Relaxed structures: InAlPAs

One point defect at a time was put into InAlPAs: Al vacancy (site 2 of 3); In-on-As antisite (site 2 of 3). The perfect cell has 24 atoms. Its lattice was held, and the atoms relaxed.

InAlPAs (Pm), relaxed in PBE (Quantum ESPRESSO):
{"group": "Pm", "cell": {"a": 5.836, "b": 4.124, "c": 12.378, "beta": 90.11}, "sites": [["Al", "1a", 0.238, 0, 0.1617], ["Al", "1b", 0.7438, 0.5, 0.6647], ["Al", "1b", 0.7562, 0.5, 0.004], ["As", "1a", 0.9798, 0, 0.6665], ["As", "1b", 0.4805, 0.5, 0.1572], ["As", "1b", 0.5233, 0.5, 0.8361], ["In", "1a", 0.2416, 0, 0.8428], ["In", "1a", 0.2602, 0, 0.4978], ["In", "1b", 0.7583, 0.5, 0.3295], ["P", "1a", 0.0196, 0, 0.3235], ["P", "1a", 0.9792, 0, 0.0115], ["P", "1b", 0.5195, 0.5, 0.5047]]}

A neutral Al vacancy (site 2 of 3) in InAlPAs (Pm), 24-atom cell, relaxed in PBE (Quantum ESPRESSO):
23
Lattice="-5.8355 4.1245 0.0055 5.8355 4.1245 -0.0055 0.0117 -4.1245 -12.3776" pbc="T T T"
Al 1.393 -2.062 -12.298
In 4.397 -0.109 -10.353
As 2.826 2.062 -10.377
In -1.439 0.109 -10.348
As -3.376 2.062 -9.98
As 0.273 -0.084 -8.3
As 0.273 4.208 -8.3
Al 1.532 2.062 -8.241
P -3.086 2.062 -6.492
P 2.868 2.062 -6.254
In -1.481 0.046 -6.226
In -1.481 4.078 -6.226
In -4.323 2.062 -4.223
In 1.429 2.062 -4.081
P -0.089 -0.02 -4.027
P -0.089 4.145 -4.027
As -2.804 2.062 -1.983
Al -1.386 4.136 -2.01
Al 4.45 4.113 -2.016
As 2.999 2.062 -1.878
P -5.755 4.103 -0.105
P 0.081 4.146 -0.11
Al 1.413 6.187 -0.07

A neutral In-on-As antisite (site 2 of 3) in InAlPAs (Pm), 24-atom cell, relaxed in PBE (Quantum ESPRESSO):
24
Lattice="-5.8355 4.1245 0.0055 5.8355 4.1245 -0.0055 0.0117 -4.1245 -12.3776" pbc="T T T"
In 4.507 0 -10.603
In -1.476 0 -10.444
As 2.756 2.027 -10.374
As -3.08 2.098 -10.369
As 0.016 0 -8.254
In 0.137 4.124 -8.304
Al 1.603 1.856 -8.21
Al -4.233 2.269 -8.205
In -1.585 0 -6.156
P 2.828 2.006 -6.217
P -3.008 2.119 -6.211
In -1.375 4.124 -5.994
P -0.136 0 -4.061
In 1.408 2.041 -4.061
In -4.427 2.084 -4.055
P -0.061 4.124 -3.844
Al 4.425 4.124 -2.082
As -2.808 2.06 -1.935
As 3.028 2.064 -1.94
Al -1.409 4.124 -1.921
P 0.138 0 -0.303
Al 1.387 2.064 -0.071
P 0.095 4.124 -0.09
Al 1.387 6.185 -0.071
